Relaxed structures: BiInSb6Te12

In BiInSb6Te12, one Sb atom in 12 (site 4 of 6) was replaced by Cd or Sn. All runs used one cell of 40 atoms, in which the atoms and the lattice relaxed.

BiInSb6Te12 (P1), relaxed in r2SCAN+D3(BJ):
40
Lattice="-0.4371 4.2878 7.4051 0.4313 4.2997 -7.4124 -20.5703 -2.1337 -0.0674" pbc="T T T"
Te 0.398 4.296 -7.4
Te -3.4 4.294 -5.147
Sb -18.3 2.161 -4.883
Bi -12.037 2.161 -4.504
Te -6.383 2.165 -4.107
Te 0.202 2.148 -3.705
Te 0.199 6.441 -3.709
Te -13.782 4.309 -3.299
Sb -8.127 4.31 -3.006
Sb -1.817 4.291 -2.578
Te -16.802 2.158 -2.308
Te -10.208 2.161 -1.813
Te -10.211 6.455 -1.817
Te -3.595 2.143 -1.454
Te -3.598 6.437 -1.458
Sb -18.566 0.009 -1.179
Sb -18.568 4.303 -1.183
In -12.196 0.005 -0.803
In -12.199 4.299 -0.806
Te -6.562 0.011 -0.438
Te -6.565 4.304 -0.441
Te -0.036 4.29 0.009
Te -13.866 2.148 0.264
Te -13.869 6.442 0.261
Sb -8.339 2.158 0.686
Sb -8.342 6.452 0.683
Sb -2.074 2.141 1.12
Sb -2.077 6.434 1.116
Te -16.986 0.01 1.385
Te -16.989 4.304 1.382
Te -10.346 0.009 1.761
Te -10.349 4.303 1.758
Te -3.835 4.288 2.262
Sb -18.734 2.155 2.525
Bi -12.471 2.155 2.905
Te -6.818 2.16 3.302
Te -14.216 4.303 4.11
Sb -8.561 4.304 4.402
Sb -2.251 4.285 4.83
Te -17.236 2.152 5.101

BiInSb6Te12 (P1), relaxed in rVV10:
40
Lattice="-0.4351 4.3947 7.5812 0.4315 4.4201 -7.5962 -20.3824 -2.1954 -0.0587" pbc="T T T"
Te 0.399 4.42 -7.582
Te -3.462 4.418 -5.272
Sb -18.053 2.216 -5.004
Bi -11.959 2.219 -4.609
Te -6.232 2.224 -4.196
Te -13.761 4.427 -3.409
Sb -8.029 4.421 -3.087
Sb -1.845 4.41 -2.653
Te -16.546 2.211 -2.358
Te -10.123 6.631 -1.852
Te -10.121 2.223 -1.845
Te -3.652 2.206 -1.495
Te -3.654 6.613 -1.503
Sb -18.332 0.003 -1.204
Sb -18.334 4.411 -1.212
In -12.183 -0.005 -0.837
In -12.184 4.402 -0.845
Te -6.403 0.006 -0.433
Te -6.405 4.414 -0.44
Te -0.034 4.408 0.007
Te -13.859 2.193 0.297
Te -13.86 6.601 0.29
Sb -8.182 2.211 0.717
Sb -8.183 6.618 0.709
Sb -2.112 2.198 1.139
Sb -2.113 6.605 1.131
Te -16.713 0.002 1.421
Te -16.715 4.41 1.413
Te -10.248 0.005 1.834
Te -10.25 4.412 1.827
Te -3.895 4.406 2.316
Sb -18.487 2.203 2.585
Bi -12.392 2.206 2.98
Te -6.665 2.211 3.393
Te -0.226 2.197 3.788
Te -0.227 6.604 3.78
Te -14.194 4.414 4.18
Sb -8.462 4.408 4.502
Sb -2.278 4.397 4.936
Te -16.979 2.198 5.231

Cd substituting for Sb (site 4 of 6) in BiInSb6Te12 (P1), 1 in 12, relaxed in r2SCAN+D3(BJ):
40
Lattice="-0.4372 4.2806 7.4007 0.4354 4.2827 -7.402 -20.4135 -2.1367 -0.0549" pbc="T T T"
Te 0.391 4.271 -7.39
Te -3.345 4.268 -5.154
Sb -18.174 2.139 -4.846
Bi -11.944 2.15 -4.488
Te -6.255 2.169 -4.097
Te 0.174 2.188 -3.664
Te 0.172 6.358 -3.671
Te -13.681 4.294 -3.27
Sb -7.997 4.305 -2.993
Cd -1.889 4.263 -2.589
Te -16.64 2.139 -2.287
Te -10.108 2.164 -1.808
Te -10.112 6.444 -1.803
Te -3.538 2.111 -1.439
Te -3.538 6.415 -1.439
Sb -18.432 0.005 -1.17
Sb -18.429 4.264 -1.177
In -12.101 0.006 -0.793
In -12.101 4.287 -0.777
Te -6.473 0.013 -0.433
Te -6.442 4.294 -0.439
Te -0.051 4.273 -0.049
Te -13.772 2.137 0.284
Te -13.781 6.429 0.279
Sb -8.237 2.152 0.684
Sb -8.242 6.444 0.684
Sb -2.09 2.104 1.106
Sb -2.101 6.423 1.109
Te -16.885 0.029 1.414
Te -16.886 4.243 1.411
Te -10.247 0.012 1.768
Te -10.261 4.293 1.764
Te -3.856 4.264 2.259
Sb -18.704 2.137 2.522
Bi -12.375 2.153 2.916
Te -6.691 2.162 3.3
Te -14.126 4.288 4.12
Sb -8.435 4.305 4.42
Sb -2.278 4.266 4.848
Te -17.125 2.147 5.069

Cd substituting for Sb (site 4 of 6) in BiInSb6Te12 (P1), 1 in 12, relaxed in rVV10:
40
Lattice="-0.4413 4.3898 7.5761 0.4449 4.4074 -7.586 -20.2685 -2.2078 -0.0267" pbc="T T T"
Te 0.416 4.403 -7.576
Te -3.382 4.399 -5.269
Sb -17.962 2.189 -4.945
Bi -11.888 2.203 -4.586
Te -6.134 2.223 -4.178
Te 0.186 2.254 -3.761
Te 0.189 6.545 -3.774
Te -13.674 4.409 -3.367
Sb -7.934 4.414 -3.061
Cd -1.897 4.386 -2.656
Te -16.414 2.187 -2.316
Te -10.047 2.225 -1.84
Te -10.05 6.619 -1.836
Te -3.585 2.189 -1.486
Te -3.576 6.587 -1.489
Sb -18.226 -0.007 -1.17
Sb -18.229 4.373 -1.182
In -12.112 -0.006 -0.807
In -12.106 4.39 -0.79
Te -6.342 -0.001 -0.423
Te -6.321 4.399 -0.437
Te -0.046 4.398 -0.051
Te -13.799 2.183 0.327
Te -13.805 6.593 0.314
Sb -8.113 2.196 0.722
Sb -8.119 6.61 0.718
Sb -2.115 2.168 1.133
Sb -2.113 6.599 1.131
Te -16.649 0.007 1.476
Te -16.649 4.353 1.459
Te -10.189 -0.001 1.836
Te -10.197 4.398 1.827
Te -3.897 4.391 2.305
Sb -18.497 2.182 2.602
Bi -12.325 2.199 3
Te -6.574 2.204 3.398
Te -14.13 4.392 4.2
Sb -8.36 4.405 4.541
Sb -2.303 4.38 4.951
Te -16.909 2.186 5.222

Sn substituting for Sb (site 4 of 6) in BiInSb6Te12 (P1), 1 in 12, relaxed in r2SCAN+D3(BJ):
40
Lattice="-0.4361 4.2828 7.4005 0.4376 4.283 -7.4006 -20.513 -2.1446 -0.0599" pbc="T T T"
Te 0.401 4.281 -7.39
Te -3.405 4.27 -5.151
Sb -18.24 2.124 -4.872
Bi -12.002 2.146 -4.492
Te -6.329 2.162 -4.103
Te -13.747 4.293 -3.287
Sb -8.083 4.297 -2.994
Sn -1.817 4.268 -2.577
Te -16.733 2.142 -2.295
Te -10.169 2.158 -1.805
Te -10.168 6.443 -1.807
Te -3.612 2.121 -1.443
Te -3.606 6.423 -1.44
Sb -18.5 -0.013 -1.169
Sb -18.5 4.275 -1.163
In -12.176 -0.013 -0.798
In -12.157 4.276 -0.795
Te -6.507 0.011 -0.427
Te -6.515 4.293 -0.43
Te -0.022 4.284 0.021
Te -13.835 2.132 0.272
Te -13.835 6.404 0.276
Sb -8.298 2.155 0.691
Sb -8.29 6.437 0.689
Sb -2.099 2.118 1.115
Sb -2.091 6.419 1.114
Te -16.935 -0.02 1.386
Te -16.929 4.27 1.392
Te -10.31 0.009 1.769
Te -10.308 4.294 1.766
Te -3.846 4.273 2.261
Sb -18.738 2.124 2.527
Bi -12.437 2.148 2.908
Te -6.767 2.158 3.301
Te -0.224 2.142 3.701
Te -0.228 6.41 3.696
Te -14.191 4.291 4.112
Sb -8.497 4.298 4.415
Sb -2.282 4.27 4.837
Te -17.177 2.141 5.11

Sn substituting for Sb (site 4 of 6) in BiInSb6Te12 (P1), 1 in 12, relaxed in rVV10:
40
Lattice="-0.443 4.3878 7.5754 0.4492 4.4143 -7.5904 -20.3589 -2.215 -0.0228" pbc="T T T"
Te -3.459 4.411 -5.294
Sb -18.004 2.184 -4.963
Bi -11.942 2.204 -4.583
Te -6.193 2.22 -4.187
Te -13.734 4.416 -3.378
Sb -8.003 4.407 -3.065
Sn -1.822 4.395 -2.654
Te -16.498 2.189 -2.319
Te -10.098 2.223 -1.836
Te -10.091 6.63 -1.849
Te -3.658 2.182 -1.484
Te -3.651 6.617 -1.494
Sb -18.292 -0.025 -1.163
Sb -18.286 4.383 -1.169
In -12.179 -0.03 -0.8
In -12.158 4.376 -0.798
Te -6.384 0.001 -0.42
Te -6.381 4.4 -0.429
Te -0.031 0.002 0.009
Te -0.007 4.405 0.02
Te -13.861 2.171 0.32
Te -13.856 6.567 0.315
Sb -8.174 2.205 0.732
Sb -8.161 6.606 0.72
Sb -2.132 2.177 1.133
Sb -2.131 6.598 1.125
Te -16.682 4.373 1.45
Te -16.688 -0.037 1.457
Te -10.244 -0.001 1.839
Te -10.249 4.403 1.823
Te -3.905 4.396 2.308
Sb -18.52 2.17 2.62
Bi -12.381 2.195 2.999
Te -6.643 2.203 3.4
Te -20.566 4.363 3.748
Te -20.566 -0.008 3.757
Te -14.19 4.397 4.199
Sb -8.436 4.394 4.53
Sb -2.295 4.387 4.944
Te -16.951 2.176 5.27
